Relaxed structures: CdZnSeTe

One point defect at a time was put into CdZnSeTe: Te vacancy (site 1 of 2); Te interstitial. The perfect cell has 32 atoms. Its lattice was held, and the atoms relaxed.

CdZnSeTe (I212121), relaxed in HSE06 (our DFT code):
{"group": "I2_12_12_1", "cell": {"a": 6.11, "b": 6.111, "c": 24.744}, "sites": [["Cd", "4a", 0.2214, 0, 0.25], ["Cd", "4b", 0.25, 0.0115, 0.5], ["Se", "4c", 0, 0.25, 0.3192], ["Se", "4c", 0, 0.25, 0.5667], ["Te", "4c", 0, 0.25, 0.0689], ["Te", "4c", 0, 0.25, 0.8158], ["Zn", "8d", 0.2425, 0.4781, 0.6251]]}

CdZnSeTe (started in I212121), relaxed in SG4 (VASP):
{"group": "C2", "cell": {"a": 8.542, "b": 24.474, "c": 6.04, "beta": 135.0}, "sites": [["Cd", "4c", 0.2187, 0.75, 0.9685], ["Cd", "4c", 0.25, 0, 0.9899], ["Se", "2a", 0, 0.4333, 0], ["Se", "2a", 0, 0.68, 0], ["Se", "2b", 0, 0.0667, 0.5], ["Se", "2b", 0, 0.8201, 0.5], ["Te", "2a", 0, 0.1843, 0], ["Te", "2a", 0, 0.9302, 0], ["Te", "2b", 0, 0.3157, 0.5], ["Te", "2b", 0, 0.5698, 0.5], ["Zn", "4c", 0.2409, 0.3749, 0.4688], ["Zn", "4c", 0.241, 0.1251, 0.5133]]}

A neutral Te vacancy (site 1 of 2) in CdZnSeTe (I212121), 32-atom cell, relaxed in HSE06 (our DFT code):
31
Lattice="-6.1113 6.1105 0 -6.1113 -6.1105 0 -3.0556 -3.0552 12.372" pbc="T T T"
Cd -1.455 0.145 0.149
Cd -4.656 2.911 0.149
Te -3.119 -1.579 1.58
Te -9.103 -1.476 1.58
Se -6.05 -4.438 1.659
Se -6.172 1.382 1.659
Zn -10.808 0.029 3.008
Zn -7.526 3.026 3.008
Zn -7.516 -3.001 3.075
Zn -4.707 -0.054 3.075
Te -9.167 -4.583 4.479
Se -12.223 -1.528 4.463
Te -9.167 1.528 4.534
Se -6.111 -1.528 4.588
Cd -7.558 -6.114 6.139
Cd -10.775 -3.052 6.139
Cd -4.632 -3.03 6.234
Cd -7.591 -0.025 6.234
Se -6.084 -4.638 7.892
Se -6.138 1.583 7.892
Te -9.205 -1.581 7.969
Te -3.017 -1.475 7.969
Zn -7.263 -2.906 9.111
Zn -4.96 -0.149 9.111
Zn -13.554 -3.012 9.482
Zn -10.891 -0.043 9.482
Se -6.111 -1.528 10.766
Te -9.167 1.528 10.786
Se -12.223 -1.528 10.889
Cd -8.15 -5.66 12.052
Cd -10.184 -3.506 12.052

A neutral Te vacancy (site 1 of 2) in CdZnSeTe (I212121), 32-atom cell, relaxed in PBEsol (our DFT code):
31
Lattice="-6.0351 6.0353 0 -6.0351 -6.0353 0 -3.0175 -3.0177 12.2407" pbc="T T T"
Cd -1.431 0.152 0.163
Cd -4.604 2.866 0.163
Te -3.097 -1.575 1.546
Te -8.973 -1.443 1.546
Se -5.948 -4.354 1.63
Se -6.122 1.336 1.63
Zn -7.414 -2.953 3.036
Zn -4.656 -0.064 3.036
Zn -10.665 0.036 2.967
Zn -7.44 2.981 2.967
Te -9.053 -4.526 4.401
Se -12.07 -1.509 4.385
Se -6.035 -1.509 4.543
Te -9.053 1.509 4.494
Cd -7.466 -6.041 6.063
Cd -10.64 -3.012 6.063
Cd -4.58 -2.989 6.195
Cd -7.49 -0.028 6.195
Se -6.016 -4.594 7.821
Se -6.054 1.576 7.821
Te -9.103 -1.566 7.905
Te -2.967 -1.451 7.905
Zn -7.189 -2.89 9.051
Zn -4.881 -0.128 9.051
Zn -13.384 -2.978 9.385
Zn -10.756 -0.04 9.385
Se -6.035 -1.509 10.673
Te -9.053 1.509 10.676
Se -12.07 -1.509 10.799
Cd -8.045 -5.588 11.861
Cd -10.06 -3.465 11.861

A neutral Te vacancy (site 1 of 2) in CdZnSeTe (I212121), 32-atom cell, relaxed in r2SCAN (our DFT code):
31
Lattice="-6.0832 6.0825 0 -6.0832 -6.0825 0 -3.0416 -3.0412 12.3547" pbc="T T T"
Cd -1.445 0.152 0.163
Cd -4.638 2.89 0.163
Te -3.114 -1.581 1.574
Te -9.053 -1.46 1.574
Se -6.007 -4.402 1.661
Se -6.159 1.361 1.661
Zn -10.754 0.034 2.998
Zn -7.496 3.007 2.998
Zn -7.477 -2.981 3.066
Zn -4.689 -0.06 3.066
Se -12.166 -1.521 4.432
Te -9.125 -4.562 4.455
Te -9.125 1.521 4.531
Se -6.083 -1.521 4.576
Cd -7.516 -6.084 6.124
Cd -10.733 -3.04 6.124
Cd -4.613 -3.01 6.239
Cd -7.553 -0.031 6.239
Se -6.056 -4.622 7.899
Se -6.11 1.581 7.899
Te -9.169 -1.586 7.975
Te -2.998 -1.456 7.975
Zn -7.223 -2.894 9.106
Zn -4.943 -0.147 9.106
Zn -13.495 -2.998 9.476
Zn -10.838 -0.043 9.476
Se -6.083 -1.521 10.752
Te -9.125 1.521 10.774
Se -12.166 -1.521 10.878
Cd -8.119 -5.624 11.993
Cd -10.13 -3.5 11.993

A neutral Te vacancy (site 1 of 2) in CdZnSeTe (I212121), 32-atom cell, relaxed in SG4 (VASP):
31
Lattice="-6.04 6.0401 0 -6.04 -6.0401 0 -3.02 -3.0201 12.2371" pbc="T T T"
Cd -1.43 0.156 0.176
Cd -4.61 2.864 0.176
Te -3.107 -1.582 1.539
Te -8.973 -1.438 1.539
Se -5.939 -4.346 1.626
Se -6.141 1.325 1.626
Zn -7.412 -2.949 3.029
Zn -4.668 -0.071 3.029
Zn -10.671 0.039 2.961
Zn -7.449 2.981 2.961
Te -9.06 -4.53 4.381
Se -12.08 -1.51 4.37
Se -6.04 -1.51 4.546
Te -9.06 1.51 4.496
Cd -7.479 -6.05 6.053
Cd -10.641 -3.01 6.053
Cd -4.584 -2.992 6.206
Cd -7.496 -0.028 6.206
Se -6.031 -4.601 7.824
Se -6.049 1.581 7.824
Te -9.116 -1.566 7.914
Te -2.964 -1.454 7.914
Zn -7.205 -2.898 9.063
Zn -4.875 -0.122 9.063
Zn -13.388 -2.986 9.388
Zn -10.772 -0.034 9.388
Se -6.04 -1.51 10.676
Te -9.06 1.51 10.677
Se -12.08 -1.51 10.804
Cd -8.046 -5.597 11.828
Cd -10.074 -3.463 11.828

A neutral Te interstitial in CdZnSeTe (I212121), 32-atom cell, relaxed in HSE06 (our DFT code):
33
Lattice="-6.1113 6.1105 0 -6.1113 -6.1105 0 -3.0556 -3.0552 12.372" pbc="T T T"
Cd -4.542 -3.133 0.024
Cd -7.592 0.174 0.042
Se -5.982 -4.677 1.621
Te -3.022 -1.401 1.587
Se -6.17 1.801 1.566
Te -9.038 -1.537 1.698
Zn -4.745 0.232 2.682
Zn -7.454 -3.258 2.915
Zn -10.739 -0.054 3.134
Zn -7.511 3.261 3.145
Te -9.258 -4.575 4.446
Te -9.111 1.589 4.473
Se -12.197 -1.431 4.577
Te -5.284 -0.672 5.009
Se -6.906 -2.68 5.155
Cd -7.613 -6.035 6.202
Cd -10.683 -2.937 6.202
Cd -4.558 -3.35 6.444
Cd -7.532 0.345 6.397
Te -3.018 -1.516 7.946
Te -9.074 -1.437 7.921
Se -6.124 -4.737 8.049
Se -5.992 1.775 8.007
Zn -10.765 -5.996 9.287
Zn -7.447 -3.05 9.307
Zn -13.543 -2.921 9.388
Zn -10.75 -0.027 9.405
Se -6.053 -1.456 10.649
Te -9.085 1.588 10.696
Te -9.118 -4.521 10.77
Se -12.161 -1.476 10.81
Cd -4.52 -2.869 12.272
Cd -7.522 -0.016 12.313

A neutral Te interstitial in CdZnSeTe (I212121), 32-atom cell, relaxed in PBEsol (our DFT code):
33
Lattice="-6.0351 6.0353 0 -6.0351 -6.0353 0 -3.0175 -3.0177 12.2407" pbc="T T T"
Cd -4.478 -3.093 0.02
Cd -7.502 0.166 0.056
Se -6.132 1.84 1.534
Se -5.882 -4.637 1.61
Te -3.005 -1.348 1.566
Te -8.89 -1.538 1.721
Zn -4.775 0.23 2.614
Zn -7.309 -3.236 2.915
Zn -10.593 -0.07 3.106
Zn -7.448 3.262 3.118
Te -9.195 -4.512 4.366
Te -8.99 1.567 4.411
Se -12.061 -1.388 4.536
Te -5.166 -0.698 4.938
Se -6.847 -2.716 5.167
Cd -7.522 -5.898 6.125
Cd -10.573 -2.892 6.14
Cd -7.411 0.302 6.286
Cd -4.481 -3.339 6.399
Te -2.979 -1.476 7.847
Te -8.951 -1.426 7.835
Se -5.931 1.748 7.91
Se -6.039 -4.698 8
Zn -10.633 -5.913 9.177
Zn -7.351 -3.017 9.21
Zn -13.382 -2.877 9.272
Zn -10.593 -0.048 9.328
Se -5.975 -1.43 10.519
Te -8.96 1.574 10.578
Te -9.008 -4.464 10.652
Se -12.011 -1.473 10.692
Cd -4.46 -2.817 12.133
Cd -7.397 -0.002 12.19

A neutral Te interstitial in CdZnSeTe (I212121), 32-atom cell, relaxed in r2SCAN (our DFT code):
33
Lattice="-6.0832 6.0825 0 -6.0832 -6.0825 0 -3.0416 -3.0412 12.3547" pbc="T T T"
Cd -4.524 -3.129 0.019
Cd -7.559 0.18 0.052
Se -5.949 -4.661 1.636
Te -3.015 -1.382 1.571
Se -6.158 1.827 1.564
Te -8.973 -1.531 1.728
Zn -4.772 0.217 2.637
Zn -7.418 -3.267 2.934
Zn -10.685 -0.054 3.136
Zn -7.495 3.271 3.144
Te -9.279 -4.557 4.412
Te -9.062 1.583 4.461
Se -12.158 -1.398 4.565
Te -5.245 -0.714 4.956
Se -6.875 -2.743 5.173
Cd -7.579 -5.946 6.183
Cd -10.656 -2.906 6.194
Cd -7.472 0.311 6.361
Cd -4.507 -3.349 6.47
Te -2.986 -1.486 7.937
Te -9.031 -1.432 7.917
Se -5.969 1.759 7.991
Se -6.085 -4.719 8.076
Zn -10.713 -5.961 9.27
Zn -7.413 -3.037 9.3
Zn -13.479 -2.911 9.363
Zn -10.686 -0.034 9.412
Se -6.024 -1.44 10.617
Te -9.031 1.585 10.681
Te -9.08 -4.496 10.755
Se -12.106 -1.48 10.784
Cd -4.493 -2.837 12.245
Cd -7.462 -0.006 12.307

A neutral Te interstitial in CdZnSeTe (I212121), 32-atom cell, relaxed in SG4 (VASP):
33
Lattice="-6.04 6.0401 0 -6.04 -6.0401 0 -3.02 -3.0201 12.2371" pbc="T T T"
Cd -4.474 -3.086 0.017
Cd -7.511 0.158 0.065
Se -6.164 1.877 1.524
Se -5.866 -4.65 1.608
Te -3.025 -1.323 1.57
Te -8.877 -1.553 1.744
Zn -4.823 0.251 2.599
Zn -7.28 -3.253 2.928
Zn -10.593 -0.081 3.111
Zn -7.474 3.293 3.123
Te -9.211 -4.517 4.339
Te -8.996 1.57 4.407
Se -12.073 -1.383 4.54
Te -5.148 -0.714 4.927
Se -6.854 -2.718 5.189
Cd -7.539 -5.887 6.117
Cd -10.571 -2.899 6.131
Cd -7.403 0.292 6.272
Cd -4.489 -3.37 6.414
Te -2.988 -1.478 7.834
Te -8.952 -1.428 7.832
Se -5.935 1.751 7.901
Se -6.054 -4.72 8.018
Zn -10.647 -5.92 9.162
Zn -7.358 -3.02 9.211
Zn -13.396 -2.877 9.261
Zn -10.594 -0.061 9.334
Se -5.981 -1.429 10.51
Te -9.023 -4.47 10.644
Te -8.964 1.575 10.572
Se -12.022 -1.484 10.689
Cd -4.461 -2.815 12.127
Cd -7.389 0.008 12.192
